Crystal record: Li2CaGeS2O2 (Fmm2)

Li2CaGeS2O2 was modelled from Li2CaGeO4 (I-42m) by replacing 50% of the O by S in an ordered pattern.

How was it computed?
VASP relaxed the cell in PBEsol, with PBE PAW potentials (Li_sv, O, S, Ca_sv, Ge_d), a 520 eV cutoff, Gaussian smearing of 0.02 eV. That geometry also served for the hybrid HSE06@PBE (GPAW). A copy was also relaxed with the machine-learned potential MACE-MPA-0.

Computing times, on virtual CPUs of a shared server
Method | k-points | One run
PBEsol (VASP) | 7×7×7 | not given
r2SCAN+rVV10 (VASP) | 7×7×7 | not given
HSE06@PBE (GPAW) | 4×4×4 | 7.8 min on 2 CPUs
MACE-MPA-0 | n/a | under 1 s on 1 CPU
One run is the wall time to compute the 8-atom cell from scratch, at fixed geometry with those k-points, plus any analysis of its bands, orbitals and charges, which differs between methods.

The formation energy's elemental references include the S8 molecule.

Where are the atoms?
data_Li2CaGeS2O2
_symmetry_space_group_name_H-M 'Fmm2'
_symmetry_Int_Tables_number 42
_cell_length_a 7.416
_cell_length_b 8.81
_cell_length_c 7.189
_cell_angle_alpha 90
_cell_angle_beta 90
_cell_angle_gamma 90
loop_
_atom_site_label
_atom_site_fract_x
_atom_site_fract_y
_atom_site_fract_z
Li1 0.25 0.25 0.325
S1 0 0.2134 0.124
O1 0.2952 0 0.3366
Ca1 0 0 0.4659
Ge1 0 0 0.9627

What does the calculation predict?
Property | Method and value
Band gap (eV) | PBEsol gives 3.38, HSE06@PBE gives 4.69
Formation energy (eV/atom) | PBEsol gives −1.694, MACE-MPA-0 gives −1.703
Volume per atom (Å³) | PBEsol gives 14.68, MACE-MPA-0 gives 15.31
Bulk modulus (GPa) | MACE-MPA-0 gives 52
Harmonic-mean electron mass (m_e) | PBEsol gives 0.589

In PBEsol the gap is indirect; the valence edge is mainly S p.

What is known of its stability?
At 0 K, MACE-MPA-0 finds it unstable, with imaginary vibration in a supercell of 64 atoms (down to 67i cm⁻¹). Its PBEsol energy of mixing from Li2CaGeO4 and Li2CaGeS4 in the I-42m structure is +100 meV/atom.